Relaxed structures: K4ZnAs2

One point defect at a time was put into K4ZnAs2: K vacancy (9-fold site); As-on-Zn antisite. The perfect cell has 28 atoms. Its lattice was held, and the atoms relaxed.

A neutral K vacancy (9-fold site) in K4ZnAs2 (R-3m), 28-atom cell, spin-polarized, relaxed in PBE:
{"group": "R3m", "cell": {"a": 11.578, "c": 27.136}, "sites": [["As", "3a", 0, 0, 0.4151], ["As", "3a", 0, 0, 0.5855], ["As", "9b", 0.1679, 0.3358, 0.747], ["As", "9b", 0.174, 0.348, 0.9179], ["K", "3a", 0, 0, 0.1192], ["K", "3a", 0, 0, 0.2926], ["K", "3a", 0, 0, 0.7057], ["K", "9b", 0.1691, 0.3382, 0.2208], ["K", "9b", 0.1691, 0.3383, 0.0431], ["K", "9b", 0.1705, 0.3411, 0.4519], ["K", "9b", 0.1833, 0.3666, 0.619], ["Zn", "3a", 0, 0, 0.5003], ["Zn", "9b", 0.1675, 0.3351, 0.8327]]}

A neutral As-on-Zn antisite in K4ZnAs2 (R-3m), 28-atom cell, spin-polarized, relaxed in PBE:
28
Lattice="0 6.6847 9.0452 -5.7891 3.3424 -9.0452 -5.7891 -3.3424 9.0452" pbc="T T T"
As -5.674 3.207 -6.839
K -5.887 3.349 -3.408
K -3.031 1.683 -1.571
K -8.777 1.624 -1.255
K -5.788 6.601 -1.19
Zn -2.868 4.946 0.012
K -5.772 3.334 1.418
As -5.773 0.001 2.345
As -8.631 5.074 2.323
As -2.893 5.056 2.335
K -2.879 1.626 3.303
K -8.635 1.619 3.392
K -5.766 6.653 3.416
K -8.689 4.942 5.657
K -2.907 4.92 5.665
K -5.792 -0.06 5.797
As -8.73 1.649 6.733
As -2.915 1.629 6.726
As -5.866 6.633 6.75
K -5.809 3.294 7.674
Zn -2.914 1.648 9.049
As -6.155 -2.504 9.058
Zn -5.794 6.673 9.07
K -8.696 4.991 10.236
K -2.794 5.086 10.248
K -5.761 0.151 10.726
K -5.769 3.463 12.475
As -5.774 3.106 15.943
